Computed properties of PdInF6 (P-1)

The starting structure is a calculated one from the Alexandria database (agm002362875).

The geometry is from r2SCAN (VASP, 520 eV cutoff) under symmetry constraints. Values from PBEsol (GPAW) and the machine-learned potential SevenNet-0 follow a separate relaxation.

Computing times, on virtual CPUs of a shared Intel Xeon server
Method | k-points | One run
r2SCAN (VASP) | 10×9×8 | not given
r2SCAN (GPAW) | 10×9×8 | 19 min on 8 CPUs
PBEsol (GPAW) | 10×9×8 | 4.9 min on 8 CPUs
SevenNet-0 | n/a | under 1 s on 1 CPU
One run is the wall time to compute the 8-atom cell from scratch, at fixed geometry with those k-points, plus any analysis of its bands, orbitals and charges, which differs between methods.

The density of states is a broadened average over interpolated bands, and can be 20% or more from the value at the Fermi level itself. The k-mesh alone can make changes of about 3% in the density of states, so its trend here is hardly resolved. A review of the runs doubts the density of states, as the average over energy may be far from the value at the Fermi level itself, and can even change the other way.

The crystal is triclinic (P-1). Its primitive cell in POSCAR format:
PdInF6
1.0
5.0334 -0.0133 0.0097
2.427 -0.0016 -4.4722
2.4871 4.8161 1.3157
F Pd In
6 1 1
Direct
0.1444 0.0937 0.2463
0.8556 0.9063 0.7537
0.1588 0.2386 0.7582
0.8412 0.7614 0.2418
0.4958 0.406 0.2553
0.5042 0.594 0.7447
0 0 0
0 0.5 0.5

Formation energy (eV/atom): r2SCAN gives −2.055, PBEsol gives −1.784, SevenNet-0 gives −1.808
Volume per atom (Å³): r2SCAN gives 13.59, PBEsol gives 14.00, SevenNet-0 gives 14.47
Bulk modulus (GPa): SevenNet-0 gives 24
Density of states at E_F (states/eV per atom): r2SCAN gives 0.59, PBEsol gives 0.59

It has no band gap in r2SCAN, and the states at the Fermi level are mainly Pd d and F p. The hybrid HSE06 in the program VASP has no result, as it failed a test of convergence. PBEsol+DMFT in the program w2dynamics has no result, as its Monte Carlo chains stayed in different states.

At 0 K, SevenNet-0 finds no imaginary vibration in a supercell of 64 atoms.